Crystal record: Pb6ZnTe7 (R-3m)

The starting structure is that of PbTe (Fm-3m), with 1/7 of the Pb replaced by Zn in one ordered arrangement.

How was it computed?
PBEsol: plane-wave DFT, gave the structure
HSE06: hybrid DFT, at the PBEsol geometry
MACE-MPA-0: machine-learned potential, relaxed for itself

Computing times, on virtual CPUs of a shared Intel Xeon (Granite Rapids) server
Method | k-points | One run
PBEsol | 6×6×6 | 2 min on 2 CPUs
r2SCAN | 6×6×6 | 3.9 min on 2 CPUs
HSE06 | 3×3×3 | 3.5 min on 6 CPUs
MACE-MPA-0 | n/a | under 1 s on 1 CPU
One run is the wall time to compute the 14-atom cell from scratch, at fixed geometry with those k-points, plus any analysis of its bands, orbitals and charges, which differs between methods.

A machine-learned potential finds that this structure, once disturbed, distorts and gains at least 20 meV per atom. The HSE06 k-mesh misses a band edge, which was reached by a step of 0.08 eV along the PBEsol bands. Spin-orbit coupling is left out of the properties listed below, though the crystal holds Pb and Te.

What does the calculation predict?
Method | Band gap (eV) | Formation energy (eV/atom) | Volume per atom (Å³)
PBEsol | 0.20 | −0.322 | 31.75
HSE06 | 0.60 | n/a | n/a
MACE-MPA-0 | n/a | −0.380 | 33.60

The tight-binding model GFN1-xTB disagrees on the volume per atom, giving 29.39 Å³.

What is known of its stability?
At 0 K, MACE-MPA-0 finds it unstable against strain.

Where are the atoms?
The crystal is trigonal (R-3m). Its primitive cell in extended XYZ format, in Å:
14
Lattice="2.2366 3.8738 0 -2.2366 3.8738 0 0 -2.5826 25.6551" pbc="T T T"
Zn 0 2.583 12.828
Te 0 0 0
Te 0 0 21.864
Te 0 2.583 18.077
Te 0 5.165 14.262
Te 0 0 11.393
Te 0 2.583 7.578
Te 0 5.165 3.791
Pb 0 2.583 23.756
Pb 0 5.165 19.962
Pb 0 0 16.19
Pb 0 5.165 9.465
Pb 0 0 5.693
Pb 0 2.583 1.899

Zn has 6 Te at 2.95 Å.